Relaxed structures: NaSbO3

In NaSbO3, a fraction x of the Na atoms was replaced by K. Every composition used one cell of 10 atoms with 2 of these sites, and the atoms and the lattice relaxed.

NaSbO3 (R-3), relaxed in RPBE (our DFT code):
{"group": "R-3", "cell": {"a": 5.435, "c": 16.671}, "sites": [["Na", "6c", 0, 0, 0.3633], ["O", "18f", 0.0088, 0.3903, 0.431], ["Sb", "6c", 0, 0, 0.1618]]}

KNaSb2O6 (R3), relaxed in PBEsol (VASP):
{"group": "R3", "cell": {"a": 5.387, "c": 17.38}, "sites": [["K", "3a", 0, 0, 0.3603], ["Na", "3a", 0, 0, 0.6325], ["O", "9b", 0.007, 0.4078, 0.435], ["O", "9b", 0.0502, 0.7109, 0.8999], ["Sb", "3a", 0, 0, 0.1645], ["Sb", "3a", 0, 0, 0.838]]}

KNaSb2O6 (R3), relaxed in RPBE (our DFT code):
{"group": "R3", "cell": {"a": 5.492, "c": 18.967}, "sites": [["K", "3a", 0, 0, 0.3617], ["Na", "3a", 0, 0, 0.6082], ["O", "9b", 0.0036, 0.3962, 0.4432], ["O", "9b", 0.0594, 0.7224, 0.8983], ["Sb", "3a", 0, 0, 0.1677], ["Sb", "3a", 0, 0, 0.8381]]}

KSbO3 (R-3), relaxed in RPBE (our DFT code):
{"group": "R-3", "cell": {"a": 5.532, "c": 19.097}, "sites": [["K", "6c", 0, 0, 0.3633], ["O", "18f", 0.0042, 0.4035, 0.4388], ["Sb", "6c", 0, 0, 0.1645]]}
